Relaxed structures: Nb5Cu4Si4

Biaxial strain was applied to Nb5Cu4Si4 in the (001) plane. Positive strain is tensile. The atoms and the rest of the lattice relaxed, so that the only stress is the imposed one.

Nb5Cu4Si4 (I4/m), relaxed in PBE (VASP):
{"group": "I4/m", "cell": {"a": 10.234, "c": 3.612}, "sites": [["Cu", "8h", 0.0824, 0.3961, 0], ["Nb", "2b", 0, 0, 0.5], ["Nb", "8h", 0.1288, 0.8044, 0], ["Si", "8h", 0.0594, 0.2522, 0.5]]}

Nb5Cu4Si4 (I4/m), -0.5% biaxial strain in the (001) plane, relaxed in PBE (VASP):
{"group": "I4/m", "cell": {"a": 10.183, "c": 3.628}, "sites": [["Cu", "8h", 0.0819, 0.3958, 0], ["Nb", "2b", 0, 0, 0.5], ["Nb", "8h", 0.1288, 0.8045, 0], ["Si", "8h", 0.0596, 0.2524, 0.5]]}

Nb5Cu4Si4 (I4/m), +0.5% biaxial strain in the (001) plane, relaxed in PBE (VASP):
{"group": "I4/m", "cell": {"a": 10.285, "c": 3.596}, "sites": [["Cu", "8h", 0.0829, 0.3963, 0], ["Nb", "2b", 0, 0, 0.5], ["Nb", "8h", 0.1289, 0.8044, 0], ["Si", "8h", 0.0592, 0.2519, 0.5]]}

Nb5Cu4Si4 (I4/m), +1% biaxial strain in the (001) plane, relaxed in PBE (VASP):
{"group": "I4/m", "cell": {"a": 10.336, "c": 3.58}, "sites": [["Cu", "8h", 0.0835, 0.3966, 0], ["Nb", "2b", 0, 0, 0.5], ["Nb", "8h", 0.1289, 0.8043, 0], ["Si", "8h", 0.0591, 0.2516, 0.5]]}

Nb5Cu4Si4 (I4/m), +1% biaxial strain in the (001) plane, other dimensions held, relaxed in PBE (VASP):
{"group": "I4/m", "cell": {"a": 10.336, "c": 3.612}, "sites": [["Cu", "8h", 0.0834, 0.3961, 0], ["Nb", "2b", 0, 0, 0.5], ["Nb", "8h", 0.1288, 0.8046, 0], ["Si", "8h", 0.0592, 0.2517, 0.5]]}
